Relaxed structures: GeTiO3

In GeTiO3, every Ti atom was replaced by Si, Zr, Sn or Hf. Each began in the structure of GeTiO3, and the atoms and the lattice relaxed within its symmetry.

GeZrO3 (Amm2), unstable to distortion according to a learned potential, relaxed in PBE (VASP):
{"group": "Amm2", "cell": {"a": 4.04, "b": 5.839, "c": 6.166}, "sites": [["Ge", "2a", 0, 0, 0.8978], ["O", "2a", 0, 0, 0.5891], ["O", "4e", 0.5, 0.2287, 0.8079], ["Zr", "2b", 0.5, 0, 0.5044]]}

GeSnO3 (Amm2), held on the lattice of GeTiO3, relaxed in PBE (VASP):
{"group": "Amm2", "cell": {"a": 3.775, "b": 5.59, "c": 5.994}, "sites": [["Ge", "2a", 0, 0, 0.9139], ["O", "2a", 0, 0, 0.5904], ["O", "4e", 0.5, 0.2204, 0.801], ["Sn", "2b", 0.5, 0, 0.5006]]}
